Relaxed structures from a DFT study of interstitial Al in HfO2 (P21/c)

They can include metastable forms and reference structures, such as a clean host or a free molecule. Learned potentials proposed many of the starting structures, and made any amorphous part.

A periodic cell (AlHf24O48, charge -1), relaxed in HSE06:
73
Lattice="5.9776 -5.1817 -5.2301 5.9776 5.1817 -5.2301 3.3847 0 10.4407" pbc="T T T"
O 8.407 0.819 -7
Hf 10.146 -0.204 -6.698
Hf 7.249 2.34 -6.301
Hf 7.248 -2.88 -6.24
O 9.007 -1.742 -6.023
O 10.853 1.295 -5.321
O 6.234 -1.296 -5.146
O 11.367 -1.184 -5.113
O 6.057 3.765 -5.06
O 8.111 -3.46 -4.364
O 8.079 1.738 -4.445
Hf 9.837 -2.341 -4.166
Hf 6.938 0.203 -3.767
Hf 6.615 -4.995 -3.675
Hf 12.025 0.246 -3.682
O 8.678 -0.824 -3.467
O 5.412 1.34 -2.782
O 10.452 1.375 -2.738
O 5.156 -3.799 -2.649
O 5.952 -1.386 -2.587
O 10.938 -1.331 -2.512
O 5.696 3.843 -2.456
O 7.573 -4.356 -1.847
O 2.688 0.892 -1.757
O 7.65 0.852 -1.833
O 12.757 0.891 -1.795
Hf 4.496 -0.187 -1.564
Hf 9.363 -0.213 -1.546
Hf 14.499 -0.223 -1.48
Hf 6.479 -2.825 -1.122
Hf 6.539 2.415 -1.137
O 8.245 -1.768 -0.855
O 2.997 -1.725 -0.876
O 8.218 3.496 -0.805
O 5.053 1.411 -0.178
O 9.98 1.254 -0.135
O 5.599 -1.316 0.024
Al 2.563 0.001 -0.004
O 10.491 -1.255 0.107
O 7.24 -3.496 0.779
O 7.243 1.731 0.79
O 12.225 1.77 0.831
Hf 3.858 -2.302 1.003
Hf 8.927 -2.383 1.07
Hf 8.918 2.82 1.092
Hf 5.973 0.224 1.453
Hf 11.108 0.214 1.519
O 2.441 -0.894 1.749
O 7.713 -0.892 1.768
O 12.822 -0.852 1.805
O 7.763 4.318 1.84
O 9.619 -3.88 2.529
O 4.418 1.348 2.466
O 9.533 1.331 2.486
O 10.019 -1.375 2.71
O 4.874 -1.303 2.675
O 10.075 3.832 2.736
O 6.73 0.862 3.364
Hf 3.341 -0.167 3.657
Hf 8.447 -0.249 3.657
Hf 5.565 -2.8 4.133
Hf 5.577 2.361 4.112
O 7.253 -1.689 4.423
O 7.251 3.451 4.414
O 3.994 1.24 5.095
O 9.103 1.181 5.086
O 8.892 -3.868 5.181
O 4.522 -1.24 5.338
O 6.274 1.687 6.008
Hf 8.014 -2.357 6.326
Hf 7.954 2.765 6.34
Hf 5.175 0.167 6.776
O 6.921 -0.824 7.047

A periodic cell (AlHf24O48, charge +3), relaxed in DD-RSH-CAM:
73
Lattice="5.9776 -5.1817 -5.2301 5.9776 5.1817 -5.2301 3.3847 0 10.4407" pbc="T T T"
O 8.487 0.935 -7.02
Hf 10.133 -0.22 -6.71
Hf 7.26 -2.732 -6.34
Hf 7.311 2.423 -6.315
O 8.996 -1.731 -5.982
O 10.868 1.234 -5.306
O 6.242 -1.237 -5.164
O 11.329 -1.327 -5.11
O 6.238 3.973 -5.089
O 8.051 -3.57 -4.439
O 8.118 1.792 -4.441
Hf 9.813 -2.322 -4.086
Hf 9.881 2.741 -4.141
Hf 6.982 0.241 -3.778
Hf 12.03 0.189 -3.685
Hf 6.644 -4.978 -3.56
O 8.645 -0.85 -3.439
O 5.238 -3.825 -2.669
O 5.364 1.326 -2.745
O 10.454 1.325 -2.713
O 5.936 -1.407 -2.623
O 10.922 -1.329 -2.491
O 5.759 3.847 -2.475
O 7.597 -4.376 -1.81
Hf 4.522 -0.291 -1.786
O 7.607 0.833 -1.832
O 12.758 0.874 -1.832
O 2.521 0.79 -1.627
Hf 9.355 -0.212 -1.509
Hf 14.45 -0.21 -1.536
Hf 6.51 -2.834 -1.051
Hf 6.528 2.406 -1.107
O 8.199 3.432 -0.903
O 8.22 -1.765 -0.824
O 3.069 -1.452 -0.702
O 9.985 1.26 -0.118
O 5.457 -1.322 0.048
O 4.581 1.012 -0.035
O 10.492 -1.251 0.113
Al 2.887 0.216 0.089
O 7.098 1.728 0.744
O 7.226 -3.487 0.801
O 12.303 1.719 0.761
Hf 8.93 -2.376 1.079
Hf 8.906 2.786 1.069
Hf 6.039 0.174 1.55
Hf 11.131 0.228 1.511
O 2.683 -0.695 1.626
O 7.75 -0.862 1.794
O 12.848 -0.858 1.832
O 7.753 4.287 1.805
O 9.624 -3.837 2.512
O 4.452 1.353 2.525
O 9.563 1.359 2.482
O 4.891 -1.334 2.695
O 10.045 -1.308 2.701
O 10.054 3.859 2.725
O 6.759 0.879 3.397
Hf 3.394 -0.159 3.701
Hf 8.48 -0.179 3.674
Hf 5.587 -2.809 4.134
Hf 5.59 2.383 4.156
O 7.299 -1.705 4.394
O 7.316 3.457 4.439
O 9.119 -3.903 5.131
O 4.041 1.243 5.127
O 9.188 1.298 5.089
O 4.475 -1.253 5.344
O 6.333 1.697 6.072
Hf 8.042 -2.402 6.22
Hf 8.01 2.806 6.29
Hf 5.14 0.18 6.766
O 6.893 -0.899 7.028

A periodic cell (AlHf24O48, charge +2, net moment 1 μB), relaxed in DD-RSH-CAM:
73
Lattice="5.9776 -5.1817 -5.2301 5.9776 5.1817 -5.2301 3.3847 0 10.4407" pbc="T T T"
O 8.488 0.938 -7.024
Hf 10.163 -0.205 -6.733
Hf 7.277 -2.728 -6.327
Hf 7.298 2.414 -6.301
O 9.014 -1.704 -6.004
O 10.872 1.24 -5.31
O 6.247 -1.251 -5.154
O 11.352 -1.309 -5.121
O 6.137 3.869 -5.097
O 8.096 -3.443 -4.399
O 8.11 1.802 -4.432
Hf 9.818 -2.312 -4.097
Hf 9.882 2.758 -4.141
Hf 6.978 0.236 -3.771
Hf 12.031 0.197 -3.687
Hf 6.702 -5.016 -3.627
O 8.667 -0.811 -3.445
O 5.235 -3.815 -2.678
O 5.365 1.31 -2.742
O 10.461 1.336 -2.713
O 5.945 -1.393 -2.612
O 10.925 -1.319 -2.49
O 5.746 3.818 -2.485
O 7.605 -4.383 -1.804
Hf 4.506 -0.292 -1.756
O 7.614 0.841 -1.828
O 12.765 0.88 -1.836
O 2.568 0.831 -1.669
Hf 9.355 -0.208 -1.512
Hf 14.453 -0.221 -1.52
Hf 6.513 -2.847 -1.078
Hf 6.516 2.409 -1.116
O 8.199 3.426 -0.895
O 8.222 -1.764 -0.833
O 3.055 -1.457 -0.698
O 9.987 1.26 -0.115
O 5.461 -1.325 0.048
O 4.573 1.014 -0.03
O 10.484 -1.253 0.119
Al 2.78 0.23 0.081
O 7.095 1.729 0.744
O 7.228 -3.489 0.793
O 12.306 1.712 0.764
Hf 8.927 -2.38 1.078
Hf 8.9 2.785 1.069
Hf 6.026 0.176 1.545
Hf 11.129 0.23 1.518
O 2.737 -0.704 1.672
O 7.747 -0.865 1.79
O 12.833 -0.864 1.825
O 7.756 4.288 1.808
O 9.634 -3.838 2.511
O 4.461 1.36 2.53
O 9.556 1.361 2.485
O 4.924 -1.334 2.706
O 10.041 -1.31 2.709
O 10.058 3.861 2.738
O 6.764 0.88 3.389
Hf 3.388 -0.165 3.699
Hf 8.472 -0.193 3.68
Hf 5.598 -2.809 4.14
Hf 5.581 2.377 4.149
O 7.297 -1.702 4.407
O 7.271 3.465 4.434
O 9.102 -3.898 5.109
O 4.03 1.241 5.13
O 9.182 1.259 5.09
O 4.474 -1.258 5.351
O 6.326 1.672 6.045
Hf 8.065 -2.422 6.243
Hf 7.995 2.795 6.301
Hf 5.146 0.178 6.77
O 6.893 -0.916 7.042

A periodic cell (AlHf24O48, charge +1), relaxed in DD-RSH-CAM:
73
Lattice="5.9776 -5.1817 -5.2301 5.9776 5.1817 -5.2301 3.3847 0 10.4407" pbc="T T T"
O 8.508 0.836 -6.995
Hf 10.259 -0.284 -6.764
Hf 7.319 -2.826 -6.313
Hf 7.319 2.372 -6.336
O 9.128 -1.92 -6.196
O 10.797 1.371 -5.356
O 11.623 -1.336 -5.21
O 6.197 -1.263 -5.094
O 6.241 3.914 -5.143
O 8.056 -3.417 -4.429
O 8.144 1.606 -4.426
Hf 9.836 -2.332 -4.273
Al 9.385 0.377 -4.319
Hf 12.053 0.12 -3.729
Hf 6.664 0.173 -3.627
O 8.46 -0.853 -3.385
O 10.258 1.237 -2.909
O 5.333 -3.854 -2.723
O 5.245 1.342 -2.711
O 5.843 3.819 -2.576
O 5.746 -1.335 -2.472
O 10.851 -1.32 -2.499
O 12.686 0.858 -1.853
O 7.622 -4.314 -1.812
O 2.45 0.806 -1.798
O 7.598 0.827 -1.831
Hf 4.187 -0.177 -1.502
Hf 14.463 -0.225 -1.542
Hf 9.302 -0.25 -1.439
Hf 6.446 -2.825 -1.086
Hf 6.508 2.385 -1.125
O 3.031 -1.686 -0.754
O 8.137 -1.731 -0.769
O 8.263 3.424 -0.848
O 10.031 1.237 -0.153
O 4.924 1.276 -0.113
O 10.444 -1.279 0.14
O 5.38 -1.189 0.121
O 7.165 -3.497 0.782
O 7.278 1.678 0.759
O 12.29 1.72 0.808
Hf 8.888 -2.405 1.107
Hf 3.863 -2.167 1.095
Hf 8.955 2.788 1.059
Hf 0.9 0.242 1.512
Hf 11.147 0.179 1.545
Hf 6.072 0.275 1.527
O 7.734 -0.899 1.844
O 12.858 -0.868 1.787
O 2.631 -0.807 1.806
O 7.763 4.261 1.818
O 9.547 -3.868 2.489
O 4.5 1.346 2.489
O 9.597 1.318 2.495
O 4.942 -1.358 2.733
O 10.043 -1.346 2.741
O 10.052 3.823 2.713
O 6.799 0.898 3.409
Hf 3.374 -0.183 3.704
Hf 8.483 -0.223 3.698
Hf 5.575 2.375 4.132
Hf 5.621 -2.798 4.16
O 7.302 -1.731 4.437
O 7.282 3.483 4.421
O 9.115 -3.938 5.106
O 4.014 1.258 5.109
O 9.163 1.266 5.128
O 4.532 -1.256 5.339
O 6.324 1.714 6.011
Hf 8.024 -2.406 6.319
Hf 8.03 2.826 6.278
Hf 5.163 0.205 6.741
O 6.883 -0.867 7.037

A periodic cell (AlHf24O48, net moment 1 μB), relaxed in DD-RSH-CAM:
73
Lattice="5.9776 -5.1817 -5.2301 5.9776 5.1817 -5.2301 3.3847 0 10.4407" pbc="T T T"
O 8.434 0.851 -7.012
Hf 10.15 -0.212 -6.706
Hf 7.238 -2.845 -6.254
Hf 7.247 2.331 -6.309
O 9.003 -1.728 -6.012
O 10.853 1.281 -5.312
O 6.224 -1.297 -5.129
O 11.359 -1.214 -5.108
O 6.073 3.758 -5.045
O 8.138 -3.496 -4.431
O 8.087 1.726 -4.442
Hf 9.829 -2.349 -4.162
Hf 9.823 2.772 -4.165
Hf 6.941 0.191 -3.754
Hf 6.633 -4.985 -3.674
Hf 12.046 0.213 -3.667
O 8.653 -0.856 -3.435
O 5.416 1.352 -2.776
O 10.454 1.338 -2.729
O 5.186 -3.806 -2.647
O 5.93 -1.383 -2.563
O 10.923 -1.334 -2.502
O 5.726 3.856 -2.457
O 7.588 -4.32 -1.871
O 2.672 0.91 -1.796
O 7.641 0.859 -1.832
O 12.768 0.892 -1.808
Hf 4.48 -0.161 -1.629
Hf 9.348 -0.22 -1.531
Hf 14.517 -0.216 -1.472
Hf 6.466 -2.819 -1.087
Hf 6.515 2.411 -1.109
O 2.982 -1.663 -0.818
O 8.191 -1.736 -0.81
O 8.207 3.496 -0.844
Al 2.444 -0.014 -0.156
O 5.015 1.339 -0.141
O 9.991 1.253 -0.135
O 5.424 -1.278 0.076
O 10.472 -1.262 0.113
O 7.225 -3.493 0.779
O 7.25 1.732 0.778
O 12.23 1.762 0.823
Hf 8.925 -2.391 1.075
Hf 8.933 2.819 1.077
Hf 6.045 0.229 1.488
Hf 11.112 0.211 1.52
O 2.587 -0.789 1.622
O 7.719 -0.898 1.791
O 12.821 -0.861 1.824
O 7.775 4.307 1.842
O 9.617 -3.875 2.52
O 4.46 1.334 2.458
O 9.546 1.332 2.481
O 10.011 -1.362 2.715
O 4.868 -1.327 2.685
O 10.078 3.83 2.735
O 6.758 0.875 3.367
Hf 3.35 -0.158 3.645
Hf 8.458 -0.244 3.679
Hf 5.581 -2.805 4.139
Hf 5.591 2.374 4.117
O 7.256 -1.685 4.434
O 7.258 3.465 4.43
O 4 1.249 5.082
O 9.131 1.184 5.089
O 8.903 -3.859 5.196
O 4.505 -1.237 5.331
O 6.287 1.679 5.994
Hf 8.006 -2.371 6.326
Hf 7.957 2.775 6.336
Hf 5.166 0.175 6.752
O 6.907 -0.832 7.041

A periodic cell (AlHf24O48, charge -1), relaxed in DD-RSH-CAM:
73
Lattice="5.9776 -5.1817 -5.2301 5.9776 5.1817 -5.2301 3.3847 0 10.4407" pbc="T T T"
O 8.413 0.83 -7.013
Hf 10.143 -0.201 -6.701
Hf 7.251 2.342 -6.301
Hf 7.253 -2.874 -6.242
O 9.002 -1.73 -6.01
O 10.862 1.297 -5.324
O 6.225 -1.298 -5.144
O 11.355 -1.183 -5.108
O 6.044 3.762 -5.058
O 8.084 1.726 -4.458
O 8.117 -3.467 -4.377
Hf 9.835 -2.343 -4.166
Hf 6.941 0.199 -3.765
Hf 6.62 -5.005 -3.671
Hf 12.03 0.243 -3.681
O 8.672 -0.834 -3.454
O 5.421 1.339 -2.786
O 5.168 -3.802 -2.653
O 10.464 1.371 -2.74
O 5.941 -1.383 -2.584
O 10.928 -1.329 -2.507
O 5.687 3.843 -2.452
O 7.579 -4.343 -1.858
O 2.687 0.896 -1.76
O 7.656 0.862 -1.844
O 12.764 0.9 -1.806
Hf 4.491 -0.177 -1.569
Hf 9.358 -0.211 -1.545
Hf 14.494 -0.223 -1.479
Hf 6.482 -2.82 -1.12
Hf 6.543 2.418 -1.137
O 2.991 -1.718 -0.863
O 8.237 -1.757 -0.842
O 8.212 3.507 -0.795
O 5.066 1.414 -0.181
O 9.991 1.256 -0.139
O 5.586 -1.319 0.024
Al 2.563 0.001 -0.004
O 10.48 -1.257 0.112
O 7.244 -3.504 0.768
O 7.252 1.723 0.778
O 12.232 1.759 0.819
Hf 3.852 -2.308 1.004
Hf 8.922 -2.386 1.069
Hf 8.914 2.818 1.089
Hf 5.978 0.224 1.452
Hf 11.112 0.211 1.519
O 2.442 -0.899 1.752
O 7.706 -0.901 1.78
O 12.815 -0.862 1.817
O 7.758 4.309 1.852
O 9.627 -3.881 2.528
O 4.429 1.349 2.465
O 9.542 1.329 2.481
O 10.007 -1.372 2.711
O 4.865 -1.302 2.676
O 10.064 3.831 2.737
O 6.735 0.871 3.353
Hf 3.337 -0.164 3.653
Hf 8.441 -0.246 3.656
Hf 5.57 -2.797 4.134
Hf 5.58 2.363 4.114
O 7.249 -1.68 4.434
O 7.242 3.459 4.427
O 4.002 1.242 5.091
O 9.115 1.18 5.082
O 8.904 -3.865 5.182
O 4.514 -1.242 5.342
O 6.28 1.675 5.998
Hf 8.011 -2.361 6.324
Hf 7.95 2.762 6.34
Hf 5.18 0.164 6.78
O 6.916 -0.836 7.058

A periodic cell (AlHf24O48, charge +2, net moment 1 μB), relaxed in HSE06:
73
Lattice="5.9776 -5.1817 -5.2301 5.9776 5.1817 -5.2301 3.3847 0 10.4407" pbc="T T T"
Hf 10.488 -0.296 -6.987
O 8.543 0.833 -6.906
Hf 7.297 -2.769 -6.3
Hf 7.273 2.45 -6.33
O 9.036 -1.47 -5.939
O 10.553 1.02 -5.261
O 11.446 -1.32 -5.183
O 6.254 3.934 -5.157
O 6.15 -1.307 -5.099
Al 8.755 0.233 -5.149
O 8.101 -3.369 -4.416
O 8.084 1.752 -4.385
Hf 9.882 -2.423 -4.137
Hf 12.002 0.178 -3.687
O 8.711 -0.707 -3.556
Hf 6.695 0.172 -3.628
O 5.359 -3.868 -2.741
O 5.225 1.371 -2.674
O 10.428 1.361 -2.697
O 5.957 3.784 -2.615
O 5.755 -1.366 -2.487
O 10.91 -1.335 -2.526
O 7.604 -4.357 -1.812
O 7.596 0.786 -1.791
O 2.506 0.928 -1.78
O 12.734 0.869 -1.828
Hf 14.453 -0.194 -1.55
Hf 4.191 -0.21 -1.502
Hf 9.368 -0.17 -1.528
Hf 6.512 -2.778 -1.113
Hf 6.51 2.333 -1.077
O 8.205 -1.769 -0.905
O 3.043 -1.718 -0.788
O 8.23 3.405 -0.847
O 4.886 1.239 -0.077
O 9.998 1.239 -0.097
O 5.382 -1.305 0.107
O 10.461 -1.257 0.116
O 7.092 -3.443 0.76
O 7.22 1.704 0.806
O 12.297 1.684 0.824
Hf 8.903 -2.396 1.07
Hf 3.843 -2.311 1.133
Hf 8.93 2.804 1.079
Hf 0.997 0.239 1.459
Hf 6.05 0.199 1.542
Hf 11.121 0.181 1.536
O 7.763 -0.883 1.794
O 12.877 -0.905 1.798
O 2.698 -0.799 1.773
O 7.755 4.329 1.776
O 9.549 -3.819 2.49
O 4.473 1.335 2.523
O 9.622 1.344 2.512
O 4.957 -1.321 2.737
O 10.067 -1.324 2.732
O 10.05 3.872 2.705
O 6.78 0.87 3.407
Hf 3.381 -0.211 3.719
Hf 8.479 -0.223 3.708
Hf 5.579 -2.806 4.149
Hf 5.595 2.37 4.14
O 7.282 -1.727 4.42
O 7.304 3.47 4.392
O 9.172 -3.922 5.095
O 4.001 1.257 5.119
O 9.093 1.28 5.11
O 4.516 -1.252 5.346
O 6.322 1.724 6.008
Hf 8.068 2.763 6.243
Hf 7.999 -2.384 6.301
Hf 5.149 0.232 6.748
O 6.864 -0.852 7.042

A periodic cell (AlHf24O48, charge +2, net moment 1 μB), relaxed in DD-RSH-CAM:
73
Lattice="5.9776 -5.1817 -5.2301 5.9776 5.1817 -5.2301 3.3847 0 10.4407" pbc="T T T"
Hf 10.483 -0.292 -6.986
O 8.546 0.831 -6.899
Hf 7.298 -2.768 -6.301
Hf 7.277 2.453 -6.327
O 9.033 -1.457 -5.928
O 10.55 1.014 -5.26
O 11.439 -1.325 -5.183
O 6.247 3.93 -5.154
O 6.137 -1.313 -5.097
Al 8.757 0.23 -5.149
O 8.11 -3.379 -4.432
O 8.096 1.738 -4.399
Hf 9.882 -2.423 -4.141
Hf 12.003 0.176 -3.685
O 8.715 -0.704 -3.559
Hf 6.702 0.166 -3.627
O 5.365 -3.871 -2.742
O 5.235 1.367 -2.678
O 10.439 1.36 -2.7
O 5.945 3.789 -2.612
O 5.746 -1.364 -2.485
O 10.902 -1.334 -2.525
O 7.614 -4.34 -1.828
O 7.605 0.799 -1.804
O 2.511 0.938 -1.794
O 12.742 0.88 -1.841
Hf 14.45 -0.193 -1.551
Hf 4.186 -0.205 -1.503
Hf 9.366 -0.165 -1.531
Hf 6.516 -2.773 -1.116
Hf 6.513 2.334 -1.078
O 8.199 -1.756 -0.895
O 3.036 -1.704 -0.774
O 8.222 3.418 -0.833
O 4.895 1.24 -0.08
O 10.007 1.241 -0.1
O 5.374 -1.309 0.109
O 10.452 -1.258 0.121
O 7.095 -3.453 0.744
O 7.228 1.693 0.793
O 12.303 1.672 0.815
Hf 8.9 -2.397 1.069
Hf 3.84 -2.312 1.133
Hf 8.927 2.802 1.078
Hf 1 0.236 1.459
Hf 6.054 0.197 1.543
Hf 11.124 0.178 1.54
O 7.756 -0.894 1.809
O 12.871 -0.916 1.812
O 2.69 -0.811 1.786
O 7.747 4.317 1.79
O 9.556 -3.821 2.485
O 4.483 1.336 2.517
O 9.634 1.344 2.511
O 4.947 -1.319 2.74
O 10.058 -1.321 2.738
O 10.041 3.872 2.709
O 6.787 0.88 3.394
Hf 3.377 -0.208 3.718
Hf 8.475 -0.221 3.71
Hf 5.581 -2.805 4.149
Hf 5.598 2.372 4.14
O 7.271 -1.716 4.434
O 7.297 3.48 4.407
O 9.182 -3.923 5.09
O 4.009 1.26 5.115
O 9.102 1.283 5.109
O 4.506 -1.253 5.349
O 6.329 1.712 5.994
Hf 8.065 2.76 6.243
Hf 7.995 -2.386 6.301
Hf 5.152 0.23 6.748
O 6.855 -0.864 7.056

A periodic cell (AlHf24O48, atomic moments summing to 0.7 μB), relaxed in r2SCAN:
73
Lattice="5.9776 -5.1817 -5.2301 5.9776 5.1817 -5.2301 3.3847 0 10.4407" pbc="T T T"
O 8.503 0.79 -6.862
Hf 10.44 -0.205 -6.798
Hf 7.239 -2.836 -6.306
Hf 7.242 2.411 -6.307
O 8.943 -1.701 -6.048
O 10.977 1.414 -5.416
O 11.56 -1.314 -5.217
O 6.228 3.903 -5.157
O 6.09 -1.333 -5.096
Al 8.639 0.012 -5.092
O 8.058 -3.445 -4.441
O 8.104 1.675 -4.411
Hf 9.834 -2.337 -4.209
Hf 11.913 0.217 -3.778
Hf 6.607 0.17 -3.604
O 8.423 -0.902 -3.446
O 5.354 -3.856 -2.779
O 10.361 1.35 -2.76
O 5.149 1.386 -2.672
O 5.918 3.803 -2.592
O 5.686 -1.353 -2.46
O 10.845 -1.307 -2.543
O 12.674 0.865 -1.853
O 7.625 -4.333 -1.834
O 2.433 0.845 -1.788
O 7.561 0.824 -1.822
Hf 14.391 -0.216 -1.588
Hf 4.154 -0.196 -1.482
Hf 9.311 -0.181 -1.543
Hf 6.511 -2.783 -1.129
Hf 6.462 2.37 -1.119
O 8.228 3.411 -0.861
O 3.012 -1.735 -0.809
O 8.191 -1.693 -0.801
O 9.96 1.236 -0.126
O 4.856 1.292 -0.104
O 5.357 -1.185 0.115
O 10.486 -1.247 0.121
O 7.206 -3.456 0.79
O 7.213 1.696 0.785
O 12.242 1.697 0.828
Hf 8.886 -2.372 1.088
Hf 3.846 -2.326 1.075
Hf 8.898 2.809 1.064
Hf 0.937 0.216 1.469
Hf 6.014 0.247 1.526
Hf 11.122 0.163 1.553
O 7.725 -0.865 1.824
O 12.872 -0.852 1.829
O 2.663 -0.839 1.762
O 7.694 4.299 1.77
O 9.52 -3.845 2.477
O 9.597 1.328 2.518
O 4.454 1.361 2.494
O 4.941 -1.335 2.722
O 10.03 -1.335 2.745
O 10.012 3.844 2.698
O 6.749 0.887 3.427
Hf 3.367 -0.215 3.685
Hf 8.433 -0.232 3.714
Hf 5.54 -2.822 4.126
Hf 5.547 2.387 4.13
O 7.234 -1.742 4.411
O 7.257 3.483 4.41
O 9.083 -3.969 5.083
O 3.992 1.26 5.094
O 9.042 1.275 5.127
O 4.497 -1.251 5.337
O 6.279 1.747 6.028
Hf 7.965 -2.407 6.312
Hf 8.014 2.821 6.289
Hf 5.126 0.224 6.734
O 6.843 -0.847 7.02
